Monoclinic Ta2VWC3 from first principles

This crystal was built from Ta2V2C3 (C2/m) by replacing 50% of the V by Hf in an ordered pattern, then replacing Hf by W.

Method
We optimised the atoms and lattice with plane-wave r2SCAN in VASP, keeping the symmetry. For comparison we relaxed it with the machine-learned potential PET-OMat-S.

Computing times, on virtual CPUs of a shared Intel Xeon server
Method | k-points | One run
r2SCAN (VASP) | 12×12×7 | not given
mTASK (VASP) | 12×12×7 | not given
LAK (VASP) | 12×12×7 | not given
PET-OMat-S | n/a | under 1 s on 1 CPU
PBEsol+DMFT (w2dynamics) | 12×6×12 | 10 min on 8 CPUs
One run is the wall time to compute the 7-atom cell from scratch, at fixed geometry with those k-points, plus any analysis of its bands, orbitals and charges, which differs between methods. DMFT's k-points and times are for primitive cells, which can have fewer atoms, and one run covers its bands and all the iterations of its loop.

The formation energy's elemental references include diamond-cubic C. Optical values are for the mean permittivity over polarisations, from direct transitions, broadened by 0.1 eV or more, and lack excitons, local fields and phonons. They have a k-mesh of their own (18×18×12), which can leave them a few per cent off. Free electrons have Gaussian fillings of 0.2 eV here, and an assumed damping of 0.1 eV. In tests on known metals, the reflectance of orange or red light was typically 5 points off, but up to 30 in coloured ones such as copper and gold. In tests on known crystals, the index and extinction at 193 nm were typically 0.1 off, and at times 0.6. The density of states is a broadened average over interpolated bands, and can be 20% or more from the value at the Fermi level itself.

Properties
Property | r2SCAN | PET-OMat-S
Formation energy (eV/atom) | −0.546 | −0.494
Volume per atom (Å³) | 11.61 | 11.71
Reflectance at 589 nm (%) | 52.1 | n/a
Refractive index at 589 nm | 3.60 | n/a
Extinction coefficient at 193 nm | 2.14 | n/a
Bulk modulus (GPa) | n/a | 264
Density of states at E_F (states/eV per atom) | 0.34 | n/a

It has no band gap in r2SCAN, and the states at the Fermi level are mainly V d, Ta d and W d. In GPAW, PBEsol gives an extinction coefficient at 193 nm of 2.08 (while in VASP it gives 2.29). Dynamical mean-field theory (PBEsol+DMFT in w2dynamics; U = 4.9 eV and J = 0.64 eV on V d) describes the paramagnet at 600 K. Such results depend on U and J. The paramagnet is a Fermi liquid. It has a mass enhancement of 1.1 and no large unscreened d moment.

Stability
At 0 K, PET-OMat-S finds no imaginary vibration in a supercell of 56 atoms.

Structure
The crystal is monoclinic (Cm). Its primitive cell in extended XYZ format, in Å:
7
Lattice="5.141 -1.5415 0.1019 5.141 1.5415 0.1019 -1.3092 0 5.1006" pbc="T T T"
C 0.01 0 0.052
C 1.577 0 3.865
C 7.339 0 1.414
V 0.976 0 1.848
W 8.054 0 3.416
Ta 3.714 0 0.779
Ta 5.249 0 4.539